Computed properties of Ga2Au2Sn (P3m1)

Ga2Au2Sn was built from In2Au2Sn (P3m1; itself made from Au3In2 by substitution) by replacing In by Ga.

How was it computed?
We optimised the atoms and lattice with plane-wave r2SCAN in VASP, keeping the symmetry. For comparison we relaxed it with the machine-learned potential PET-MAD-S 1.6 and MS0 (VASP).

Computing times, on virtual CPUs of a shared AMD EPYC server
Method | k-points | One run
r2SCAN (VASP) | 10×10×5 | 4.4 min on 2 CPUs
MS0 (VASP) | 10×10×5 | 2 min on 6 CPUs
PET-MAD-S 1.6 | n/a | under 1 s on 1 CPU
One run is the wall time to compute the 5-atom cell from scratch, at fixed geometry with those k-points, plus any analysis of its bands, orbitals and charges, which differs between methods.

In a related crystal, the density of states at E_F still moved on a denser k-mesh. MS0 is the first meta-GGA “made simple”. The density of states is a broadened average over interpolated bands, and can be 20% or more from the value at the Fermi level itself.

Where are the atoms?
The crystal is trigonal, P3m1 (No. 156), with a = 4.176 Å, c = 7.043 Å. Its sites are Ga 1b (1/3, 2/3, 0.363), 1a (0, 0, 0.589); Sn 1b (1/3, 2/3, 0.811); Au 1a (0, 0, 0.223), 1c (2/3, 1/3, 0.014).

What does the calculation predict?
Property | r2SCAN | PET-MAD-S 1.6 | MS0
Formation energy (eV/atom) | −0.023 | −0.003 | n/a
Volume per atom (Å³) | 21.27 | 21.30 | 20.67
Bulk modulus (GPa) | n/a | 75 | n/a
Density of states at E_F (states/eV per atom) | 0.42 | n/a | 0.41

It has no band gap in r2SCAN.

What is known of its stability?
At 0 K, PET-MAD-S 1.6 finds no imaginary vibration in a supercell of 40 atoms.